Relaxed structures: Sb2Se3

In Sb2Se3, a fraction x of the Sb atoms was replaced by As. Every composition used one cell of 20 atoms with 8 of these sites, and the atoms and the lattice relaxed.

Sb2Se3 (Pnma), relaxed in HSE06+D3 (VASP):
{"group": "Pnma", "cell": {"a": 12.051, "b": 3.962, "c": 11.557}, "sites": [["Sb", "4c", 0.0335, 0.25, 0.1722], ["Sb", "4c", 0.1438, 0.75, 0.4633], ["Se", "4c", 0.0514, 0.25, 0.6288], ["Se", "4c", 0.1284, 0.75, 0.054], ["Se", "4c", 0.2095, 0.25, 0.3087]]}

Sb5As3Se12 (Pm), relaxed in rev-vdW-DF2 (VASP):
{"group": "Pm", "cell": {"a": 11.173, "b": 3.921, "c": 12.046, "beta": 90.34}, "sites": [["As", "1a", 0.4546, 0, 0.869], ["As", "1a", 0.822, 0, 0.0378], ["As", "1b", 0.3278, 0.5, 0.4532], ["Sb", "1a", 0.0386, 0, 0.3503], ["Sb", "1a", 0.6602, 0, 0.5272], ["Sb", "1b", 0.1625, 0.5, 0.9795], ["Sb", "1b", 0.5431, 0.5, 0.1476], ["Sb", "1b", 0.9658, 0.5, 0.6444], ["Se", "1a", 0.0445, 0, 0.8713], ["Se", "1a", 0.1496, 0, 0.5455], ["Se", "1a", 0.3693, 0, 0.055], ["Se", "1a", 0.4461, 0, 0.3661], ["Se", "1a", 0.7076, 0, 0.2155], ["Se", "1a", 0.8038, 0, 0.7134], ["Se", "1b", 0.2024, 0.5, 0.2788], ["Se", "1b", 0.3141, 0.5, 0.7984], ["Se", "1b", 0.5357, 0.5, 0.6276], ["Se", "1b", 0.6417, 0.5, 0.9494], ["Se", "1b", 0.8679, 0.5, 0.4441], ["Se", "1b", 0.9427, 0.5, 0.1259]]}

Sb5As3Se12 (Pm), relaxed in r2SCAN+D3(BJ) (VASP):
{"group": "Pm", "cell": {"a": 11.404, "b": 3.88, "c": 12.059, "beta": 90.38}, "sites": [["As", "1a", 0.4591, 0, 0.8742], ["As", "1a", 0.8193, 0, 0.0464], ["As", "1b", 0.3231, 0.5, 0.4445], ["Sb", "1a", 0.0352, 0, 0.3522], ["Sb", "1a", 0.6615, 0, 0.5359], ["Sb", "1b", 0.1666, 0.5, 0.9701], ["Sb", "1b", 0.5404, 0.5, 0.1461], ["Sb", "1b", 0.9685, 0.5, 0.6401], ["Se", "1a", 0.0516, 0, 0.868], ["Se", "1a", 0.1405, 0, 0.5438], ["Se", "1a", 0.374, 0, 0.0555], ["Se", "1a", 0.4421, 0, 0.3698], ["Se", "1a", 0.7032, 0, 0.2142], ["Se", "1a", 0.8094, 0, 0.7089], ["Se", "1b", 0.198, 0.5, 0.2806], ["Se", "1b", 0.3201, 0.5, 0.8026], ["Se", "1b", 0.5421, 0.5, 0.6311], ["Se", "1b", 0.6324, 0.5, 0.951], ["Se", "1b", 0.8727, 0.5, 0.4436], ["Se", "1b", 0.9401, 0.5, 0.1214]]}

Sb3As5Se12 (Pm), relaxed in rev-vdW-DF2 (VASP):
{"group": "Pm", "cell": {"a": 11.03, "b": 3.858, "c": 12.047, "beta": 90.07}, "sites": [["As", "1a", 0.0429, 0, 0.6332], ["As", "1a", 0.4563, 0, 0.1333], ["As", "1a", 0.6675, 0, 0.4649], ["As", "1a", 0.8257, 0, 0.9596], ["As", "1b", 0.3318, 0.5, 0.5469], ["Sb", "1b", 0.159, 0.5, 0.026], ["Sb", "1b", 0.5428, 0.5, 0.8527], ["Sb", "1b", 0.9624, 0.5, 0.3587], ["Se", "1a", 0.0375, 0, 0.1346], ["Se", "1a", 0.1453, 0, 0.4531], ["Se", "1a", 0.3656, 0, 0.9481], ["Se", "1a", 0.4509, 0, 0.6342], ["Se", "1a", 0.7082, 0, 0.7819], ["Se", "1a", 0.7933, 0, 0.2917], ["Se", "1b", 0.1897, 0.5, 0.7109], ["Se", "1b", 0.3156, 0.5, 0.2088], ["Se", "1b", 0.5453, 0.5, 0.3817], ["Se", "1b", 0.6445, 0.5, 0.0509], ["Se", "1b", 0.8678, 0.5, 0.5588], ["Se", "1b", 0.9479, 0.5, 0.87]]}

Sb3As5Se12 (Pm), relaxed in r2SCAN+D3(BJ) (VASP):
{"group": "Pm", "cell": {"a": 11.362, "b": 3.813, "c": 11.968, "beta": 90.15}, "sites": [["As", "1a", 0.0377, 0, 0.6316], ["As", "1a", 0.4623, 0, 0.1299], ["As", "1a", 0.6707, 0, 0.4527], ["As", "1a", 0.8241, 0, 0.9509], ["As", "1b", 0.3236, 0.5, 0.5572], ["Sb", "1b", 0.1664, 0.5, 0.0348], ["Sb", "1b", 0.5407, 0.5, 0.8548], ["Sb", "1b", 0.9648, 0.5, 0.3606], ["Se", "1a", 0.0482, 0, 0.1371], ["Se", "1a", 0.1344, 0, 0.4536], ["Se", "1a", 0.373, 0, 0.9479], ["Se", "1a", 0.4415, 0, 0.6346], ["Se", "1a", 0.7032, 0, 0.7835], ["Se", "1a", 0.7993, 0, 0.2913], ["Se", "1b", 0.1835, 0.5, 0.7102], ["Se", "1b", 0.3218, 0.5, 0.2046], ["Se", "1b", 0.5508, 0.5, 0.3795], ["Se", "1b", 0.6341, 0.5, 0.0518], ["Se", "1b", 0.8754, 0.5, 0.5593], ["Se", "1b", 0.9444, 0.5, 0.8742]]}

SbAs3Se6 (Pmc21), relaxed in rev-vdW-DF2 (VASP):
{"group": "Pmc2_1", "cell": {"a": 3.822, "b": 10.758, "c": 12.252}, "sites": [["As", "2a", 0, 0.0859, 0.5442], ["As", "2b", 0.5, 0.2059, 0.1299], ["As", "2b", 0.5, 0.4146, 0.4606], ["Sb", "2a", 0, 0.2878, 0.8562], ["Se", "2a", 0, 0.0587, 0.2084], ["Se", "2a", 0, 0.2882, 0.3765], ["Se", "2a", 0, 0.389, 0.052], ["Se", "2b", 0.5, 0.1002, 0.953], ["Se", "2b", 0.5, 0.2085, 0.6321], ["Se", "2b", 0.5, 0.4588, 0.7871]]}

SbAs3Se6 (Pmc21), relaxed in r2SCAN+D3(BJ) (VASP):
{"group": "Pmc2_1", "cell": {"a": 3.776, "b": 11.225, "c": 12.027}, "sites": [["As", "2a", 0, 0.0765, 0.5551], ["As", "2b", 0.5, 0.2115, 0.1295], ["As", "2b", 0.5, 0.4198, 0.4479], ["Sb", "2a", 0, 0.2828, 0.8577], ["Se", "2a", 0, 0.0643, 0.2086], ["Se", "2a", 0, 0.2978, 0.3744], ["Se", "2a", 0, 0.3763, 0.0548], ["Se", "2b", 0.5, 0.1121, 0.9526], ["Se", "2b", 0.5, 0.1968, 0.6326], ["Se", "2b", 0.5, 0.4498, 0.7868]]}

As2Se3 (Pnma), relaxed in HSE06+D3 (VASP):
{"group": "Pnma", "cell": {"a": 11.866, "b": 3.69, "c": 11.263}, "sites": [["As", "4c", 0.0515, 0.25, 0.1731], ["As", "4c", 0.129, 0.75, 0.4607], ["Se", "4c", 0.0534, 0.25, 0.626], ["Se", "4c", 0.132, 0.75, 0.0545], ["Se", "4c", 0.2048, 0.25, 0.3144]]}

As2Se3 (Pnma), relaxed in rev-vdW-DF2 (VASP):
{"group": "Pnma", "cell": {"a": 11.921, "b": 3.762, "c": 10.842}, "sites": [["As", "4c", 0.0382, 0.25, 0.1659], ["As", "4c", 0.132, 0.75, 0.4546], ["Se", "4c", 0.0539, 0.25, 0.6386], ["Se", "4c", 0.1306, 0.75, 0.0448], ["Se", "4c", 0.2084, 0.25, 0.3054]]}
